Relaxed structures: SnSiO4

A uniaxial stress strained SnSiO4 along [100]. Positive strain is tensile. Indices refer to the conventional cell of the ordered crystal (P21/c). On the tetragonal axes of the simpler crystal in which Si and Sn aren't told apart, [100] is of the type <101>. The atoms and the rest of the lattice relaxed, so that the only stress is the imposed one.

SnSiO4 (P21/c), relaxed in TPSS (VASP):
{"group": "P2_1/c", "cell": {"a": 5.291, "b": 4.565, "c": 5.304, "beta": 111.42}, "sites": [["O", "4e", 0.126, 0.7133, 0.8164], ["O", "4e", 0.3235, 0.1557, 0.1153], ["Si", "2a", 0, 0, 0], ["Sn", "2d", 0.5, 0, 0.5]]}

SnSiO4 (P21/c), relaxed in LDA (SIESTA):
{"group": "P2_1/c", "cell": {"a": 5.224, "b": 4.539, "c": 5.24, "beta": 110.52}, "sites": [["O", "4e", 0.1226, 0.7121, 0.8163], ["O", "4e", 0.3265, 0.1492, 0.1113], ["Si", "2a", 0, 0, 0], ["Sn", "2d", 0.5, 0, 0.5]]}

SnSiO4 (P21/c), -1% uniaxial strain along [100], relaxed in PBEsol (VASP):
{"group": "P2_1/c", "cell": {"a": 5.224, "b": 4.571, "c": 5.276, "beta": 111.02}, "sites": [["O", "4e", 0.1249, 0.7119, 0.8177], ["O", "4e", 0.326, 0.154, 0.1149], ["Si", "2a", 0, 0, 0], ["Sn", "2d", 0.5, 0, 0.5]]}

SnSiO4 (P21/c), -1% uniaxial strain along [100], relaxed in TPSS (VASP):
{"group": "P2_1/c", "cell": {"a": 5.238, "b": 4.585, "c": 5.292, "beta": 110.97}, "sites": [["O", "4e", 0.1251, 0.713, 0.8164], ["O", "4e", 0.3252, 0.1538, 0.1146], ["Si", "2a", 0, 0, 0], ["Sn", "2d", 0.5, 0, 0.5]]}

SnSiO4 (P21/c), -1% uniaxial strain along [100], relaxed in LDA (SIESTA):
{"group": "P2_1/c", "cell": {"a": 5.172, "b": 4.561, "c": 5.229, "beta": 110.09}, "sites": [["O", "4e", 0.1219, 0.7121, 0.8159], ["O", "4e", 0.3282, 0.1476, 0.1106], ["Si", "2a", 0, 0, 0], ["Sn", "2d", 0.5, 0, 0.5]]}

SnSiO4 (P21/c), +1% uniaxial strain along [100], relaxed in PBEsol (VASP):
{"group": "P2_1/c", "cell": {"a": 5.33, "b": 4.53, "c": 5.299, "beta": 111.91}, "sites": [["O", "4e", 0.1268, 0.713, 0.8175], ["O", "4e", 0.3224, 0.1581, 0.1165], ["Si", "2a", 0, 0, 0], ["Sn", "2d", 0.5, 0, 0.5]]}

SnSiO4 (P21/c), +1% uniaxial strain along [100], relaxed in TPSS (VASP):
{"group": "P2_1/c", "cell": {"a": 5.344, "b": 4.545, "c": 5.316, "beta": 111.87}, "sites": [["O", "4e", 0.1269, 0.7136, 0.8163], ["O", "4e", 0.3218, 0.1577, 0.116], ["Si", "2a", 0, 0, 0], ["Sn", "2d", 0.5, 0, 0.5]]}

SnSiO4 (P21/c), +1% uniaxial strain along [100], relaxed in LDA (SIESTA):
{"group": "P2_1/c", "cell": {"a": 5.276, "b": 4.518, "c": 5.253, "beta": 110.96}, "sites": [["O", "4e", 0.1236, 0.7127, 0.8163], ["O", "4e", 0.3247, 0.1511, 0.1121], ["Si", "2a", 0, 0, 0], ["Sn", "2d", 0.5, 0, 0.5]]}

SnSiO4 (P21/c), +2% uniaxial strain along [100], relaxed in PBEsol (VASP):
{"group": "P2_1/c", "cell": {"a": 5.383, "b": 4.51, "c": 5.312, "beta": 112.36}, "sites": [["O", "4e", 0.1278, 0.7135, 0.8173], ["O", "4e", 0.3207, 0.1603, 0.1173], ["Si", "2a", 0, 0, 0], ["Sn", "2d", 0.5, 0, 0.5]]}

SnSiO4 (P21/c), +2% uniaxial strain along [100], relaxed in TPSS (VASP):
{"group": "P2_1/c", "cell": {"a": 5.397, "b": 4.525, "c": 5.328, "beta": 112.32}, "sites": [["O", "4e", 0.1279, 0.714, 0.8161], ["O", "4e", 0.3201, 0.1598, 0.1168], ["Si", "2a", 0, 0, 0], ["Sn", "2d", 0.5, 0, 0.5]]}

SnSiO4 (P21/c), +2% uniaxial strain along [100], relaxed in LDA (SIESTA):
{"group": "P2_1/c", "cell": {"a": 5.328, "b": 4.497, "c": 5.266, "beta": 111.41}, "sites": [["O", "4e", 0.1247, 0.7134, 0.816], ["O", "4e", 0.3228, 0.1534, 0.113], ["Si", "2a", 0, 0, 0], ["Sn", "2d", 0.5, 0, 0.5]]}

SnSiO4 (P21/c), +2% uniaxial strain along [100], other dimensions held, relaxed in PBEsol (VASP):
{"group": "P2_1/c", "cell": {"a": 5.383, "b": 4.55, "c": 5.302, "beta": 111.85}, "sites": [["O", "4e", 0.1275, 0.712, 0.8177], ["O", "4e", 0.3211, 0.159, 0.1165], ["Si", "2a", 0, 0, 0], ["Sn", "2d", 0.5, 0, 0.5]]}

SnSiO4 (P21/c), +2% uniaxial strain along [100], other dimensions held, relaxed in TPSS (VASP):
{"group": "P2_1/c", "cell": {"a": 5.397, "b": 4.565, "c": 5.318, "beta": 111.8}, "sites": [["O", "4e", 0.1276, 0.7126, 0.8166], ["O", "4e", 0.3205, 0.1585, 0.116], ["Si", "2a", 0, 0, 0], ["Sn", "2d", 0.5, 0, 0.5]]}

SnSiO4 (P21/c), +2% uniaxial strain along [100], other dimensions held, relaxed in LDA (SIESTA):
{"group": "P2_1/c", "cell": {"a": 5.328, "b": 4.539, "c": 5.254, "beta": 110.91}, "sites": [["O", "4e", 0.1244, 0.712, 0.8165], ["O", "4e", 0.3231, 0.1523, 0.1121], ["Si", "2a", 0, 0, 0], ["Sn", "2d", 0.5, 0, 0.5]]}
